Relaxed structures: Ga3AlPAs3

In Ga3AlPAs3, every P atom was replaced by N or Sb. Each began in the structure of Ga3AlPAs3, and the atoms and the lattice relaxed within its symmetry.

Ga3AlPAs3 (P3m1), relaxed in r2SCAN (VASP):
{"group": "P3m1", "cell": {"a": 3.959, "c": 13.061}, "sites": [["Al", "1b", "1/3", "2/3", 0.5011], ["As", "1b", "1/3", "2/3", 0.1837], ["As", "1b", "1/3", "2/3", 0.6898], ["As", "1c", "2/3", "1/3", 0.4369], ["Ga", "1b", "1/3", "2/3", 0.995], ["Ga", "1c", "2/3", "1/3", 0.2485], ["Ga", "1c", "2/3", "1/3", 0.7558], ["P", "1c", "2/3", "1/3", 0.9374]]}

Ga3AlPAs3 (P3m1), relaxed in PBEsol (VASP):
{"group": "P3m1", "cell": {"a": 3.955, "c": 13.044}, "sites": [["Al", "1b", "1/3", "2/3", 0.5013], ["As", "1b", "1/3", "2/3", 0.1834], ["As", "1b", "1/3", "2/3", 0.6903], ["As", "1c", "2/3", "1/3", 0.4364], ["Ga", "1b", "1/3", "2/3", 0.9946], ["Ga", "1c", "2/3", "1/3", 0.2482], ["Ga", "1c", "2/3", "1/3", 0.7561], ["P", "1c", "2/3", "1/3", 0.9376]]}

Ga3AlPAs3 (P3m1), relaxed in BEEF-vdW (VASP):
{"group": "P3m1", "cell": {"a": 4.021, "c": 13.269}, "sites": [["Al", "1b", "1/3", "2/3", 0.5013], ["As", "1b", "1/3", "2/3", 0.1836], ["As", "1b", "1/3", "2/3", 0.6893], ["As", "1c", "2/3", "1/3", 0.4378], ["Ga", "1b", "1/3", "2/3", 0.9946], ["Ga", "1c", "2/3", "1/3", 0.2488], ["Ga", "1c", "2/3", "1/3", 0.7556], ["P", "1c", "2/3", "1/3", 0.937]]}

Ga3AlPAs3 (P3m1), relaxed in BLYP (SIESTA):
{"group": "P3m1", "cell": {"a": 4.097, "c": 13.501}, "sites": [["Al", "1b", "1/3", "2/3", 0.5009], ["As", "1b", "1/3", "2/3", 0.1842], ["As", "1b", "1/3", "2/3", 0.6888], ["As", "1c", "2/3", "1/3", 0.4384], ["Ga", "1b", "1/3", "2/3", 0.995], ["Ga", "1c", "2/3", "1/3", 0.2493], ["Ga", "1c", "2/3", "1/3", 0.7547], ["P", "1c", "2/3", "1/3", 0.9367]]}

Ga3AlNAs3 (P3m1), unstable to distortion according to a learned potential, relaxed in r2SCAN (VASP):
{"group": "P3m1", "cell": {"a": 3.823, "c": 12.559}, "sites": [["Al", "1b", "1/3", "2/3", 0.5084], ["As", "1b", "1/3", "2/3", 0.1697], ["As", "1b", "1/3", "2/3", 0.7033], ["As", "1c", "2/3", "1/3", 0.4359], ["Ga", "1b", "1/3", "2/3", 0.9743], ["Ga", "1c", "2/3", "1/3", 0.2413], ["Ga", "1c", "2/3", "1/3", 0.7799], ["N", "1c", "2/3", "1/3", 0.9353]]}

Ga3AlNAs3 (P3m1), unstable to distortion according to a learned potential, relaxed in PBEsol (VASP):
{"group": "P3m1", "cell": {"a": 3.816, "c": 12.571}, "sites": [["Al", "1b", "1/3", "2/3", 0.509], ["As", "1b", "1/3", "2/3", 0.169], ["As", "1b", "1/3", "2/3", 0.7038], ["As", "1c", "2/3", "1/3", 0.4351], ["Ga", "1b", "1/3", "2/3", 0.9733], ["Ga", "1c", "2/3", "1/3", 0.2409], ["Ga", "1c", "2/3", "1/3", 0.7811], ["N", "1c", "2/3", "1/3", 0.9358]]}

Ga3AlNAs3 (P3m1), unstable to distortion according to a learned potential, relaxed in BLYP (SIESTA):
{"group": "P3m1", "cell": {"a": 3.968, "c": 12.978}, "sites": [["Al", "1b", "1/3", "2/3", 0.5077], ["As", "1b", "1/3", "2/3", 0.1716], ["As", "1b", "1/3", "2/3", 0.702], ["As", "1c", "2/3", "1/3", 0.4381], ["Ga", "1b", "1/3", "2/3", 0.9746], ["Ga", "1c", "2/3", "1/3", 0.2422], ["Ga", "1c", "2/3", "1/3", 0.7786], ["N", "1c", "2/3", "1/3", 0.9332]]}

Ga3AlSbAs3 (P3m1), relaxed in r2SCAN (VASP):
{"group": "P3m1", "cell": {"a": 4.082, "c": 13.47}, "sites": [["Al", "1b", "1/3", "2/3", 0.4957], ["As", "1b", "1/3", "2/3", 0.1942], ["As", "1b", "1/3", "2/3", 0.6795], ["As", "1c", "2/3", "1/3", 0.4374], ["Ga", "1b", "1/3", "2/3", 0.0117], ["Ga", "1c", "2/3", "1/3", 0.2538], ["Ga", "1c", "2/3", "1/3", 0.7394], ["Sb", "1c", "2/3", "1/3", 0.9363]]}

Ga3AlSbAs3 (P3m1), relaxed in PBEsol (VASP):
{"group": "P3m1", "cell": {"a": 4.077, "c": 13.442}, "sites": [["Al", "1b", "1/3", "2/3", 0.4956], ["As", "1b", "1/3", "2/3", 0.1945], ["As", "1b", "1/3", "2/3", 0.6799], ["As", "1c", "2/3", "1/3", 0.4372], ["Ga", "1b", "1/3", "2/3", 0.012], ["Ga", "1c", "2/3", "1/3", 0.2535], ["Ga", "1c", "2/3", "1/3", 0.7393], ["Sb", "1c", "2/3", "1/3", 0.9361]]}

Ga3AlSbAs3 (P3m1), relaxed in BEEF-vdW (VASP):
{"group": "P3m1", "cell": {"a": 4.152, "c": 13.713}, "sites": [["Al", "1b", "1/3", "2/3", 0.4958], ["As", "1b", "1/3", "2/3", 0.1944], ["As", "1b", "1/3", "2/3", 0.6786], ["As", "1c", "2/3", "1/3", 0.4382], ["Ga", "1b", "1/3", "2/3", 0.0117], ["Ga", "1c", "2/3", "1/3", 0.2543], ["Ga", "1c", "2/3", "1/3", 0.739], ["Sb", "1c", "2/3", "1/3", 0.9361]]}

Ga3AlSbAs3 (P3m1), relaxed in BLYP (SIESTA):
{"group": "P3m1", "cell": {"a": 4.231, "c": 13.95}, "sites": [["Al", "1b", "1/3", "2/3", 0.4957], ["As", "1b", "1/3", "2/3", 0.1943], ["As", "1b", "1/3", "2/3", 0.6784], ["As", "1c", "2/3", "1/3", 0.4385], ["Ga", "1b", "1/3", "2/3", 0.0112], ["Ga", "1c", "2/3", "1/3", 0.2544], ["Ga", "1c", "2/3", "1/3", 0.739], ["Sb", "1c", "2/3", "1/3", 0.9365]]}
